CdGaSbTe (R3m)

The starting structure is a calculated one, made by putting other elements into a structure from the Materials Project or the Crystallography Open Database and relaxing it with the learned potential PET-OMat.

We optimised the atoms and lattice with plane-wave HSE06 in VASP, keeping the symmetry. We then ran r2SCAN+D3(BJ) (VASP) on the result. For comparison we relaxed it with r2SCAN (VASP) and the machine-learned potential PET-OMAD-S.

Computing times, on virtual CPUs of a shared AMD EPYC server
Method | k-points | One run
HSE06 (VASP) | 4×4×4 | 8 min on 6 CPUs
r2SCAN (VASP) | 8×8×8 | 3 min on 1 CPU
r2SCAN+D3(BJ) (VASP) | 8×8×8 | 4.6 min on 1 CPU
TASK (VASP) | 8×8×8 | 2.5 min on 1 CPU
HSE12s (VASP) | 5×5×5 | 6.2 min on 16 CPUs
PET-OMAD-S | n/a | under 1 s on 1 CPU
One run is the wall time to compute the 4-atom cell from scratch, at fixed geometry with those k-points, plus any analysis of its bands, orbitals and charges, which differs between methods. Semilocal runs correct the energies, forces and stresses of HSE06 (VASP) for a coarse k-mesh, and a single run's time leaves them out.

Spin-orbit coupling is left out of the properties listed below, though the crystal holds Sb and Te. The HSE06 k-mesh is coarse, which can put its gap about 0.05 eV off.

Property | Method and value
Band gap (eV) | HSE06 gives 0.61, r2SCAN gives 0.24, r2SCAN+D3(BJ) gives 0.24
Formation energy (eV/atom) | HSE06 gives −0.374, r2SCAN gives −0.354, PET-OMAD-S gives −0.225
Volume per atom (Å³) | HSE06 gives 31.90, r2SCAN gives 31.86, PET-OMAD-S gives 31.24
Bulk modulus (GPa) | PET-OMAD-S gives 41
Shear modulus (GPa) | PET-OMAD-S gives 21
Debye temperature from elasticity (K) | PET-OMAD-S gives 201

In HSE06 the valence edge is mainly Sb p and Te p; the conduction edge is mainly Ga s and Sb s.

At 0 K, PBEsol in the program VASP finds no imaginary vibration at the zone centre.

The crystal is trigonal (R3m). Its primitive cell in extended XYZ format, in Å:
4
Lattice="-4.4492 0 0 2.2246 -3.8531 0 2.2246 1.2844 7.4428" pbc="T T T"
Ga 2.225 -1.284 3.826
Cd 0 -2.569 7.433
Sb 0 -2.569 4.635
Te -2.225 -1.284 1.151

Cd has 1 Sb at 2.80 and 3 Te at 2.82 Å; Ga has 3 Sb at 2.69 and 1 Te at 2.67 Å.